Relaxed structures: Hf3ZrN4

Films of Hf3ZrN4 with (100) faces were cut to different thicknesses. Each has the bulk's composition, and bare surfaces. Indices refer to the conventional cell of the ordered crystal (Imm2). On the hexagonal axes of the simpler crystal in which Zr and Hf aren't told apart, (100) is of the type {11-20}. The in-plane lattice was held at the bulk's, and all atoms relaxed.

The (100) surface of Hf3ZrN4 (Imm2), 4.8 Å film, relaxed in PBE:
24
Lattice="5.487 0 0 0 10.9261 0 0 0 16.1709" pbc="T T F"
Hf 1.202 0 6.59
N 2.721 1.378 6.601
Hf 4.28 2.722 6.6
N 2.767 4.106 6.615
Zr 1.205 5.463 6.56
N 2.767 6.82 6.615
Hf 4.28 8.205 6.6
N 2.721 9.548 6.601
Zr 3.713 0 8.086
N 0.013 1.364 8.087
Hf 1.764 2.739 8.085
N 5.479 4.09 8.084
Hf 3.723 5.463 8.085
N 5.479 6.836 8.084
Hf 1.764 8.187 8.085
N 0.013 9.562 8.087
Hf 1.204 0 9.586
N 2.723 1.377 9.571
Hf 4.281 2.723 9.567
N 2.768 4.107 9.555
Zr 1.206 5.463 9.613
N 2.768 6.819 9.555
Hf 4.281 8.204 9.567
N 2.723 9.549 9.571
